Relaxed structures: AlBAs2

Biaxial strain was applied to AlBAs2 in the (0001) plane. Positive strain is tensile. Indices refer to the conventional cell of the ordered crystal (R3m). On the cubic axes of the simpler crystal in which B and Al aren't told apart, (0001) is of the type {111}. The atoms and the rest of the lattice relaxed, so that the only stress is the imposed one.

AlBAs2 (R3m), relaxed in vdW-DF-cx (VASP):
{"group": "R3m", "cell": {"a": 3.696, "c": 18.666}, "sites": [["Al", "3a", 0, 0, 0.0012], ["As", "3a", 0, 0, 0.1336], ["As", "3a", 0, 0, 0.6134], ["B", "3a", 0, 0, 0.5018]]}

AlBAs2 (R3m), relaxed in LDA (CP2K):
{"group": "R3m", "cell": {"a": 3.648, "c": 18.403}, "sites": [["Al", "3a", 0, 0, 0.0011], ["As", "3a", 0, 0, 0.1336], ["As", "3a", 0, 0, 0.6134], ["B", "3a", 0, 0, 0.5018]]}

AlBAs2 (R3m), -2% biaxial strain in the (0001) plane, relaxed in PBEsol (GPAW):
{"group": "R3m", "cell": {"a": 3.604, "c": 18.77}, "sites": [["Al", "3a", 0, 0, 0.9977], ["As", "3a", 0, 0, 0.388], ["As", "3a", 0, 0, 0.8662], ["B", "3a", 0, 0, 0.4982]]}

AlBAs2 (R3m), -2% biaxial strain in the (0001) plane, relaxed in TPSS (VASP):
{"group": "R3m", "cell": {"a": 3.637, "c": 18.825}, "sites": [["Al", "3a", 0, 0, 0.9982], ["As", "3a", 0, 0, 0.3872], ["As", "3a", 0, 0, 0.8666], ["B", "3a", 0, 0, 0.498]]}

AlBAs2 (R3m), -2% biaxial strain in the (0001) plane, relaxed in LDA (CP2K):
{"group": "R3m", "cell": {"a": 3.575, "c": 18.541}, "sites": [["Al", "3a", 0, 0, 0.998], ["As", "3a", 0, 0, 0.3875], ["As", "3a", 0, 0, 0.8664], ["B", "3a", 0, 0, 0.4981]]}

AlBAs2 (R3m), -1% biaxial strain in the (0001) plane, relaxed in PBEsol (GPAW):
{"group": "R3m", "cell": {"a": 3.64, "c": 18.693}, "sites": [["Al", "3a", 0, 0, 0.0019], ["As", "3a", 0, 0, 0.1338], ["As", "3a", 0, 0, 0.6125], ["B", "3a", 0, 0, 0.5018]]}

AlBAs2 (R3m), -1% biaxial strain in the (0001) plane, relaxed in TPSS (VASP):
{"group": "R3m", "cell": {"a": 3.674, "c": 18.752}, "sites": [["Al", "3a", 0, 0, 0.0014], ["As", "3a", 0, 0, 0.1334], ["As", "3a", 0, 0, 0.6133], ["B", "3a", 0, 0, 0.502]]}

AlBAs2 (R3m), -1% biaxial strain in the (0001) plane, relaxed in LDA (CP2K):
{"group": "R3m", "cell": {"a": 3.611, "c": 18.471}, "sites": [["Al", "3a", 0, 0, 0.0016], ["As", "3a", 0, 0, 0.1336], ["As", "3a", 0, 0, 0.613], ["B", "3a", 0, 0, 0.5018]]}

AlBAs2 (R3m), +1% biaxial strain in the (0001) plane, relaxed in PBEsol (GPAW):
{"group": "R3m", "cell": {"a": 3.714, "c": 18.548}, "sites": [["Al", "3a", 0, 0, 0.0009], ["As", "3a", 0, 0, 0.1339], ["As", "3a", 0, 0, 0.6135], ["B", "3a", 0, 0, 0.5018]]}

AlBAs2 (R3m), +1% biaxial strain in the (0001) plane, relaxed in TPSS (VASP):
{"group": "R3m", "cell": {"a": 3.748, "c": 18.614}, "sites": [["Al", "3a", 0, 0, 0.0004], ["As", "3a", 0, 0, 0.1334], ["As", "3a", 0, 0, 0.6142], ["B", "3a", 0, 0, 0.502]]}

AlBAs2 (R3m), +1% biaxial strain in the (0001) plane, relaxed in LDA (CP2K):
{"group": "R3m", "cell": {"a": 3.684, "c": 18.337}, "sites": [["Al", "3a", 0, 0, 0.0006], ["As", "3a", 0, 0, 0.1337], ["As", "3a", 0, 0, 0.6139], ["B", "3a", 0, 0, 0.5018]]}

AlBAs2 (R3m), +2% biaxial strain in the (0001) plane, relaxed in PBEsol (GPAW):
{"group": "R3m", "cell": {"a": 3.751, "c": 18.477}, "sites": [["Al", "3a", 0, 0, 0.9996], ["As", "3a", 0, 0, 0.3861], ["As", "3a", 0, 0, 0.8661], ["B", "3a", 0, 0, 0.4982]]}

AlBAs2 (R3m), +2% biaxial strain in the (0001) plane, relaxed in vdW-DF-cx (VASP):
{"group": "R3m", "cell": {"a": 3.77, "c": 18.522}, "sites": [["Al", "3a", 0, 0, 0.0002], ["As", "3a", 0, 0, 0.1336], ["As", "3a", 0, 0, 0.6144], ["B", "3a", 0, 0, 0.5018]]}

AlBAs2 (R3m), +2% biaxial strain in the (0001) plane, relaxed in TPSS (VASP):
{"group": "R3m", "cell": {"a": 3.785, "c": 18.547}, "sites": [["Al", "3a", 0, 0, 0.9999], ["As", "3a", 0, 0, 0.1334], ["As", "3a", 0, 0, 0.6146], ["B", "3a", 0, 0, 0.5021]]}

AlBAs2 (R3m), +2% biaxial strain in the (0001) plane, relaxed in LDA (CP2K):
{"group": "R3m", "cell": {"a": 3.721, "c": 18.27}, "sites": [["Al", "3a", 0, 0, 0.9999], ["As", "3a", 0, 0, 0.3857], ["As", "3a", 0, 0, 0.8663], ["B", "3a", 0, 0, 0.4981]]}

AlBAs2 (R3m), +2% biaxial strain in the (0001) plane, other dimensions held, relaxed in PBEsol (GPAW):
{"group": "R3m", "cell": {"a": 3.751, "c": 18.621}, "sites": [["Al", "3a", 0, 0, 0.9995], ["As", "3a", 0, 0, 0.3863], ["As", "3a", 0, 0, 0.8662], ["B", "3a", 0, 0, 0.498]]}

AlBAs2 (R3m), +2% biaxial strain in the (0001) plane, other dimensions held, relaxed in TPSS (VASP):
{"group": "R3m", "cell": {"a": 3.785, "c": 18.683}, "sites": [["Al", "3a", 0, 0, 0], ["As", "3a", 0, 0, 0.1333], ["As", "3a", 0, 0, 0.6144], ["B", "3a", 0, 0, 0.5022]]}

AlBAs2 (R3m), +2% biaxial strain in the (0001) plane, other dimensions held, relaxed in LDA (CP2K):
{"group": "R3m", "cell": {"a": 3.721, "c": 18.405}, "sites": [["Al", "3a", 0, 0, 0.9998], ["As", "3a", 0, 0, 0.3859], ["As", "3a", 0, 0, 0.8664], ["B", "3a", 0, 0, 0.498]]}
